Computed properties of RuRhAg2 (P4/mmm)

RuRhAg2 was derived from RuRhAl2 (P4/mmm; itself made from RuAl by substitution) by replacing Al by Ag.

We optimised the atoms and lattice with plane-wave PBEsol in Quantum ESPRESSO, keeping the symmetry. We then ran r2SCAN (VASP) on the result. For comparison we relaxed it with the machine-learned potential PET-OMat-S and PBE (VASP).

Computing times, on virtual CPUs of a shared server
Method | k-points | One run
PBEsol (Quantum ESPRESSO) | 8×8×12 | 80 s on 4 CPUs
PBE (VASP) | 8×8×12 | not given
r2SCAN (VASP) | 8×8×12 | not given
PET-OMat-S | n/a | under 1 s on 1 CPU
One run is the wall time to compute the 4-atom cell from scratch, at fixed geometry with those k-points, plus any analysis of its bands, orbitals and charges, which differs between methods.

The cell's proportions changed by 26% as it relaxed. A machine-learned potential finds that this structure, once disturbed, distorts and gains at least 277 meV per atom. The density of states is a broadened average over interpolated bands, and can be 20% or more from the value at the Fermi level itself. The Fermi velocity is from interpolated bands, which at times puts it 10 to 20% too low.

Method | Formation energy (eV/atom) | Volume per atom (Å³) | Density of states at E_F (states/eV per atom) | Mean Fermi velocity (10⁵ m/s)
PBEsol | 0.689 | 15.20 | 1.66 | 2.5
PET-OMat-S | 0.656 | 16.26 | n/a | n/a
r2SCAN | n/a | n/a | 1.51 | 2.8
PBE | 0.674 | 15.94 | 1.78 | 2.4

It has no band gap in PBEsol, and the states at the Fermi level are mainly Ru d and Rh d.

At 0 K, PET-OMat-S finds it unstable against strain. In PBEsol it is unstable against its elements.

The crystal is tetragonal, P4/mmm (No. 123), with a = 4.758 Å, c = 2.686 Å. Its sites are Ag 2f (0, 1/2, 0); Ru 1b (0, 0, 1/2); Rh 1d (1/2, 1/2, 1/2).